Computed properties of Li5AgSb2O8 (P-4)

Li5AgSb2O8 was derived from Ag3AsO4 (P-43n) by replacing As by Sb, then replacing 83.3% of the Ag by Li in an ordered pattern.

How was it computed?
Our DFT code relaxed the cell in PBEsol, with our DFT code's soft PAW datasets, plane waves to 420 eV, Gaussian smearing of 0.1 eV. A copy was also relaxed with the hybrid HSE06 (our DFT code) and the machine-learned potential MACE-MPA-0.

Computing times, on virtual CPUs of a shared AMD EPYC server
Method | k-points | One run
PBEsol (our DFT code) | 5×5×5 | 39 s on 1 CPU
r2SCAN (our DFT code) | 5×5×5 | 31 s on 1 CPU
HSE06 (our DFT code) | 5×5×5 | 52 s on 4 CPUs
HSE06 (VASP) | 6×6×6 | not given
MACE-MPA-0 | n/a | under 1 s on 1 CPU
One run is the wall time to compute the 16-atom cell from scratch, at fixed geometry with those k-points, plus any analysis of its bands, orbitals and charges, which differs between methods. HSE06 (VASP) takes its exact exchange from every second k-point along each axis.

Spin-orbit coupling is left out of the properties listed below, though the crystal holds Sb.

Where are the atoms?
data_Li5AgSb2O8
_symmetry_space_group_name_H-M 'P-4'
_symmetry_Int_Tables_number 81
_cell_length_a 5.8
_cell_length_b 5.8
_cell_length_c 5.595
_cell_angle_alpha 90
_cell_angle_beta 90
_cell_angle_gamma 90
loop_
_atom_site_label
_atom_site_fract_x
_atom_site_fract_y
_atom_site_fract_z
O1 0.3056 0.1885 0.5432
O2 0.2052 0.3391 0.0609
Sb1 0 0.5 0.2665
Li1 0.4942 0.2569 0.2429
Li2 0 0 0.5
Ag1 0 0 0

What does the calculation predict?
Property | Method and value
Band gap (eV) | PBEsol gives 0.47, HSE06 gives 2.50
Formation energy (eV/atom) | PBEsol gives −1.505, HSE06 gives −1.501, MACE-MPA-0 gives −1.624
Volume per atom (Å³) | PBEsol gives 11.76, HSE06 gives 12.02, MACE-MPA-0 gives 12.45
Bulk modulus (GPa) | PBEsol gives 60, MACE-MPA-0 gives 54
Harmonic-mean electron mass (m_e) | PBEsol gives 0.427, HSE06 gives 0.450

In PBEsol the gap is nearly direct; the valence edge is mainly O p and Ag d; the conduction edge is mainly O p, Li s and O s.

What is known of its stability?
At 0 K, PBEsol finds no imaginary vibration at the zone centre.